Orthorhombic SrPbO2 from first principles

SrPbO2 was built from SrSnO2 (Pmmn) by replacing Sn by Pb.

Structure relaxed by r2SCAN in our DFT code. Also run on that structure: the hybrid HSE06 (our DFT code). Relaxed separately: PBEsol (our DFT code) and the machine-learned potential MACE-MPA-0.

Computing times, on virtual CPUs of a shared Intel Xeon server
Method | k-points | One run
r2SCAN (our DFT code) | 7×4×4 | 3 min on 1 CPU
PBEsol (our DFT code) | 7×4×4 | 94 s on 1 CPU
r2SCAN+rVV10 (our DFT code) | 7×4×4 | 1.7 min on 1 CPU
HLE17 (VASP) | 7×4×4 | not given
HSE06 (our DFT code) | 4×3×2 | 3 min on 1 CPU
DD-r2SCANH (VASP) | 4×3×2 | not given
MACE-MPA-0 | n/a | 1.3 s on 1 CPU
One run is the wall time to compute the 8-atom cell from scratch, at fixed geometry with those k-points, plus any analysis of its bands, orbitals and charges, which differs between methods. One run of DD-r2SCANH (VASP) leaves out the run for its permittivity.

A machine-learned potential finds that this structure, once disturbed, distorts and gains at least 6 meV per atom. Spin-orbit coupling is left out of the properties listed below, though the crystal holds Pb.

The crystal is orthorhombic (Pmmn). Its primitive cell in extended XYZ format, in Å:
8
Lattice="3.7416 0 0 0 6.1791 0 0 0 7.4839" pbc="T T T"
O 0 4.685 6.156
O 1.871 4.584 1.328
O 0 1.495 6.156
O 1.871 1.595 1.328
Sr 0 0 0.764
Sr 1.871 3.09 6.719
Pb 0 0 4.707
Pb 1.871 3.09 2.777

Sr has 6 O at 2.52 to 2.57 Å.

At 0 K, r2SCAN finds a vibration that is very soft or unstable.

Property | Method and value
Band gap (eV) | r2SCAN gives 1.48, HSE06 gives 2.06, PBEsol gives 1.17
Formation energy (eV/atom) | r2SCAN gives −2.015, PBEsol gives −1.858, MACE-MPA-0 gives −1.978
Volume per atom (Å³) | r2SCAN gives 21.63, PBEsol gives 20.92, MACE-MPA-0 gives 23.48
Long-wavelength refractive index | r2SCAN gives 2.12, PBEsol gives 2.28
Highest TO phonon at Γ (cm⁻¹) | r2SCAN gives 620, PBEsol gives 602, MACE-MPA-0 gives 589

In r2SCAN the gap is indirect; the valence edge is mainly O p; the conduction edge is mainly Pb p and O p. The hybrid DD-r2SCANH in the program VASP disagrees on the band gap, giving 2.78 eV.